Relaxed structures: IrN2

In IrN2, one Ir atom in 12 was replaced by Sr or Er. All runs used one cell of 36 atoms, in which the atoms and the lattice relaxed.

IrN2 (P21/c), relaxed in PBEsol:
{"group": "P2_1/c", "cell": {"a": 4.821, "b": 4.874, "c": 4.86, "beta": 108.18}, "sites": [["Ir", "4e", 0.2668, 0.5002, 0.2793], ["N", "4e", 0.175, 0.0873, 0.3414], ["N", "4e", 0.315, 0.5984, 0.7001]]}

Sr substituting for Ir in IrN2 (P21/c), 1 in 12, relaxed in PBEsol:
36
Lattice="4.8734 4.9212 0.0957 1.4472 -4.9201 -4.6805 -3.422 4.9178 -4.7731" pbc="T T T"
N -0.704 2.06 -8.662
Ir -1.183 0 -8.389
Ir 1.327 2.469 -8.104
N 3.353 2.91 -7.915
N 0.798 4.506 -7.806
N -1.252 0.106 -6.372
N 0.771 6.917 -6.28
N 3.526 0.405 -6.24
N 0.989 2.025 -6.047
Sr -1.706 2.329 -6.018
Ir 2.986 2.4 -5.948
Ir 0.673 4.952 -5.752
Ir 0.629 -0.012 -5.734
N -2.224 4.616 -5.666
N 2.634 -0.471 -5.592
N 2.673 4.335 -5.586
N 0.102 -2.053 -5.483
N 0.391 2.982 -5.285
N 2.774 2.027 -3.888
N 0.243 0.484 -3.774
N 0.268 5.414 -3.767
N 5.106 0.489 -3.689
Ir 2.247 0.011 -3.626
Ir 2.28 4.916 -3.599
N 2.838 6.919 -3.596
N 1.755 -1.942 -3.522
Ir -0.107 2.479 -3.399
Ir 4.706 2.479 -3.379
N 1.903 2.938 -3.252
N -0.622 4.513 -3.127
N 4.229 4.507 -3.02
N 2.071 0.501 -1.543
N -0.453 1.994 -1.429
Ir 1.559 2.499 -1.288
Ir 4.066 4.939 -0.972
N 3.527 2.897 -0.692

Er substituting for Ir in IrN2 (P21/c), 1 in 12, spin-polarized, relaxed in PBEsol:
36
Lattice="4.8589 4.9109 0.033 1.5046 -4.9121 -4.652 -3.3555 4.9109 -4.6829" pbc="T T T"
N -0.567 2.048 -8.57
Ir -1.068 -0.003 -8.3
Ir 1.43 2.462 -8.03
N 3.444 2.911 -7.87
N 0.905 4.494 -7.734
N -1.214 0.222 -6.266
N 3.594 0.412 -6.223
N 0.964 6.92 -6.152
N 1.069 2.002 -6.017
Er -1.639 2.367 -5.936
Ir 3.047 2.417 -5.936
Ir 0.707 -0.013 -5.68
Ir 0.745 4.941 -5.693
N 2.7 -0.478 -5.57
N 2.72 4.346 -5.57
N -2.13 4.549 -5.593
N 0.165 -2.042 -5.433
N 0.366 2.955 -5.301
N 2.81 2.017 -3.885
N 0.292 0.482 -3.73
N 5.146 0.488 -3.713
N 0.306 5.405 -3.728
N 2.824 6.918 -3.746
Ir 2.288 0.006 -3.606
Ir 2.305 4.904 -3.599
N 1.833 -1.959 -3.407
Ir -0.06 2.466 -3.361
Ir 4.753 2.468 -3.397
N 1.945 2.928 -3.245
N -0.588 4.495 -3.084
N 4.259 4.485 -3.049
N 2.094 0.495 -1.559
N -0.45 1.981 -1.414
Ir 1.557 2.481 -1.296
Ir 4.065 4.919 -1.009
N 3.523 2.885 -0.727
